Relaxed structures: NiCo5Pd2

Biaxial strain was applied to NiCo5Pd2 in the (0001) plane. Positive strain is tensile. The atoms and the rest of the lattice relaxed, so that the only stress is the imposed one.

NiCo5Pd2 (P3m1), -3% biaxial strain in the (0001) plane, spin-polarized, relaxed in LDA (VASP):
{"group": "P3m1", "cell": {"a": 2.458, "c": 16.532}, "sites": [["Co", "1a", 0, 0, 0.6983], ["Co", "1a", 0, 0, 0.9339], ["Co", "1c", "2/3", "1/3", 0.0504], ["Co", "1c", "2/3", "1/3", 0.5825], ["Co", "1c", "2/3", "1/3", 0.8161], ["Ni", "1a", 0, 0, 0.1675], ["Pd", "1a", 0, 0, 0.4503], ["Pd", "1c", "2/3", "1/3", 0.301]]}

NiCo5Pd2 (P3m1), -1.5% biaxial strain in the (0001) plane, spin-polarized, relaxed in LDA (VASP):
{"group": "P3m1", "cell": {"a": 2.496, "c": 16.351}, "sites": [["Co", "1a", 0, 0, 0.698], ["Co", "1a", 0, 0, 0.934], ["Co", "1c", "2/3", "1/3", 0.0507], ["Co", "1c", "2/3", "1/3", 0.5821], ["Co", "1c", "2/3", "1/3", 0.8161], ["Ni", "1a", 0, 0, 0.1678], ["Pd", "1a", 0, 0, 0.4502], ["Pd", "1c", "2/3", "1/3", 0.3012]]}

NiCo5Pd2 (P3m1), +1.5% biaxial strain in the (0001) plane, spin-polarized, relaxed in LDA (VASP):
{"group": "P3m1", "cell": {"a": 2.572, "c": 15.998}, "sites": [["Co", "1a", 0, 0, 0.6975], ["Co", "1a", 0, 0, 0.9343], ["Co", "1c", "2/3", "1/3", 0.0512], ["Co", "1c", "2/3", "1/3", 0.5813], ["Co", "1c", "2/3", "1/3", 0.816], ["Ni", "1a", 0, 0, 0.1682], ["Pd", "1a", 0, 0, 0.45], ["Pd", "1c", "2/3", "1/3", 0.3014]]}

NiCo5Pd2 (P3m1), +3% biaxial strain in the (0001) plane, spin-polarized, relaxed in LDA (VASP):
{"group": "P3m1", "cell": {"a": 2.61, "c": 15.82}, "sites": [["Co", "1a", 0, 0, 0.6973], ["Co", "1a", 0, 0, 0.9344], ["Co", "1c", "2/3", "1/3", 0.0515], ["Co", "1c", "2/3", "1/3", 0.5811], ["Co", "1c", "2/3", "1/3", 0.8159], ["Ni", "1a", 0, 0, 0.1684], ["Pd", "1a", 0, 0, 0.45], ["Pd", "1c", "2/3", "1/3", 0.3014]]}

NiCo5Pd2 (P3m1), +3% biaxial strain in the (0001) plane, other dimensions held, spin-polarized, relaxed in LDA (VASP):
{"group": "P3m1", "cell": {"a": 2.61, "c": 16.174}, "sites": [["Co", "1a", 0, 0, 0.6975], ["Co", "1a", 0, 0, 0.9343], ["Co", "1c", "2/3", "1/3", 0.0511], ["Co", "1c", "2/3", "1/3", 0.5815], ["Co", "1c", "2/3", "1/3", 0.816], ["Ni", "1a", 0, 0, 0.1679], ["Pd", "1a", 0, 0, 0.4505], ["Pd", "1c", "2/3", "1/3", 0.3012]]}
